Li4SbNi3O8 (R-3m)

The starting structure is Materials Project mp-754228.

VASP relaxed the atoms and the lattice in PBE+U, with PBE PAW potentials (Li_sv, O, Ni_pv, Sb), a 520 eV cutoff, Gaussian smearing of 0.05 eV, U = 6.2 eV on Ni d and 5×5×5 k-points along the computed cell's own vectors. r2SCAN was run once at that geometry, with no U, from the same starting spins. The spins are collinear and spin–orbit coupling is left out, so no moment has an orbital part. An atom's moment is the part within a sphere round it, so the atoms' moments needn't add up to the cell's. In a test, such moments on V to Ni lay typically 0.2 to 0.4 μB from measured ordered moments. In a test, a search of spin orders like the one below ended with antiparallel spins for three in four known antiferromagnets, and with parallel ones for seven in eight ferromagnets.

Computing times, on virtual CPUs of a shared Intel Xeon server
Method | k-points | Work | Runs | Total CPU time
PBE+U (VASP) | 5×5×5 | 1 cell of 16 atoms, relaxed | 8 | 2.1 h
r2SCAN (VASP) | 5×5×5 | 1 cell of 16 atoms, fixed geometry | 1 | 24 min
A total includes any relaxation, mostly from another method's geometry, and further runs for band edges, spin states, other properties or references, whose cells and meshes can differ.

In a metal, r2SCAN tends to overstate moments. The PBE+U formation energy is against the pure elements, each relaxed by the same method but with no U on Ni. It includes the fitted corrections of Wang et al. (2021) that the Materials Project uses: −0.687 eV for each O and −2.541 eV for each Ni. In a test on known compounds, such values lay typically 0.05 eV per atom from measured enthalpies, and over 0.18 in one case of ten. It doesn't show whether the crystal is stable against other compounds.

Net spin moment of the 16-atom cell: PBE+U gives 5.00 μB, r2SCAN gives 5.00 μB
Formation energy: PBE+U gives −1.802 eV/atom
Volume: PBE+U gives 9.43 Å³ per atom

In PBE+U the state given has parallel spins, and no gap or one of under 0.1 eV. Its spins started with sizes of 3 μB on Ni. The crystal was first relaxed from a start with parallel spins, and one other pattern of signs was then tried at that geometry. The first state is the one given. The other had antiparallel spins that don't cancel, with a net moment of 1.51 μB for this cell, and lay 12 meV per atom of Ni above it. An order that wasn't tried may lie lower. The relaxation kept the symmetry of the atoms and their starting spins. Any distortions of under 0.02 Å were then averaged out.

The crystal is trigonal, R-3m (No. 166, hexagonal axes), with a = 5.981 Å, c = 14.605 Å. These and the sites are of the conventional cell, and the computed one has 16 atoms.

Element | Site | Position | Spin moment in PBE+U (μB) | Spin moment in r2SCAN (μB)
Li | 3b | 0, 0, 1/2 | 0.00 | 0.00
Li | 9d | 0, 1/2, 1/2 | 0.00 | 0.00
O | 6c | 0, 0, 0.2612 | −0.12 | 0.00
O | 18h | 0.1602, 0.3204, 0.0786 | 0.04 | 0.09
Ni | 9e | 0, 1/2, 0 | 1.67 | 1.45
Sb | 3a | 0, 0, 0 | 0.00 | −0.01